Hexagonal YRuB from first principles

YRuB was derived from ScRuB (P-62m; itself made from ScIrP by substitution) by replacing Sc by Y.

VASP relaxed the cell in PBEsol, with PBE PAW potentials (B, Y_sv, Ru_pv), a 520 eV cutoff, Gaussian smearing of 0.1 eV. A copy was also relaxed with the machine-learned potential PET-MAD-S 1.6.

Computing times, on virtual CPUs of a shared server
Method | k-points | One run
PBEsol (VASP) | 5×5×9 | 2.7 min on 1 CPU
r2SCAN (VASP) | 5×5×9 | 2.1 min on 4 CPUs
PET-MAD-S 1.6 | n/a | under 1 s on 1 CPU
One run is the wall time to compute the 9-atom cell from scratch, at fixed geometry with those k-points, plus any analysis of its bands, orbitals and charges, which differs between methods.

A machine-learned potential finds that this structure, once disturbed, distorts and gains at least 21 meV per atom. The density of states is a broadened average over interpolated bands, and can be 20% or more from the value at the Fermi level itself.

Property | PBEsol | PET-MAD-S 1.6
Formation energy (eV/atom) | −0.259 | −0.334
Volume per atom (Å³) | 14.51 | 15.21
Density of states at E_F (states/eV per atom) | 0.73 | n/a

It has no band gap in PBEsol.

At 0 K, PET-MAD-S 1.6 finds it unstable, with imaginary vibration at the zone centre (down to 65i cm⁻¹).

{"space_group": "P-62m (No. 189)", "abc_angstrom": [6.665, 6.665, 3.393], "angles": [90, 90, 120], "sites": [["B", "2d", 0.3333, 0.6667, 0.5], ["B", "1a", 0, 0, 0], ["Y", "3f", 0, 0.3978, 0], ["Ru", "3g", 0, 0.7587, 0.5]]}